Orthorhombic CsNiSO4 from first principles

The starting structure is that of CsLiSO4 (Pnma), with Li replaced by Ni.

Method
VASP relaxed the atoms and the lattice in PBE+U, with PBE PAW potentials (O, S, Ni_pv, Cs_sv), a 520 eV cutoff, Gaussian smearing of 0.05 eV, U = 6.2 eV on Ni d and 3×4×2 k-points along the computed cell's own vectors. r2SCAN was run once at that geometry, with no U, from the same starting spins. The spins are collinear and spin–orbit coupling is left out, so no moment has an orbital part. An atom's moment is the part within a sphere round it, so the atoms' moments needn't add up to the cell's. In a test, such moments on V to Ni lay typically 0.2 to 0.4 μB from measured ordered moments. In a test, a search of spin orders like the one below ended with antiparallel spins for three in four known antiferromagnets, and with parallel ones for seven in eight ferromagnets.

Computing times, on virtual CPUs of a shared server
Method | k-points | Work | Runs | Total CPU time
PBE+U (VASP) | 3×4×2 | 1 cell of 28 atoms, relaxed | 10 | 8.8 h
r2SCAN (VASP) | 3×4×2 | 1 cell of 28 atoms, fixed geometry | 1 | 68 min
A total includes any relaxation, mostly from another method's geometry, and further runs for band edges, spin states, other properties or references, whose cells and meshes can differ.

A machine-learned potential finds that the relaxed structure, once disturbed, distorts and gains about 10 meV per atom or more. The atoms moved far, or the cell changed much in shape, as it relaxed. So its bonds may not be those of the starting structure. The PBE+U formation energy is against the pure elements, each relaxed by the same method but with no U on Ni. It includes the fitted corrections of Wang et al. (2021) that the Materials Project uses: −0.687 eV for each O and −2.541 eV for each Ni. In a test on known compounds, such values lay typically 0.05 eV per atom from measured enthalpies, and over 0.18 in one case of ten. It doesn't show whether the crystal is stable against other compounds.

Structure
The crystal is orthorhombic, Pnma (No. 62), with a = 9.002 Å, b = 5.246 Å, c = 11.360 Å. These and the sites are of the conventional cell, and the computed one has 28 atoms.

Element | Site | Position | Spin moment in PBE+U (μB) | Spin moment in r2SCAN (μB)
O | 4c | 0.1763, 1/4, 0.3065 | 0.00 | 0.00
O | 4c | 0.4305, 1/4, 0.3764 | 0.01 | 0.01
O | 8d | 0.2359, 0.0184, 0.4863 | 0.00 | 0.01
S | 4c | 0.2691, 1/4, 0.4132 | 0.00 | 0.00
Ni | 4c | 0.1160, 1/4, 0.0375 | 0.99 | 1.00
Cs | 4c | 0.0230, 1/4, 0.6893 | 0.00 | 0.00

Results
Property | Method and value
Net spin moment of the 28-atom cell | PBE+U gives 4.00 μB, r2SCAN gives 4.00 μB
Formation energy | PBE+U gives −1.692 eV/atom
Volume | PBE+U gives 19.16 Å³ per atom

In PBE+U the state given has parallel spins, and a gap at the computed k-points. Its spins started with sizes of 1 μB on Ni. The crystal was first relaxed from a start with parallel spins, and two other patterns of signs were then tried at that geometry. The first state is the one given. The nearest other had antiparallel spins that cancel, and lay within 1 meV per atom of Ni of it, above or below. So small a difference leaves the true order open. The relaxation kept the symmetry of the atoms and their starting spins. Any distortions of under 0.02 Å were then averaged out.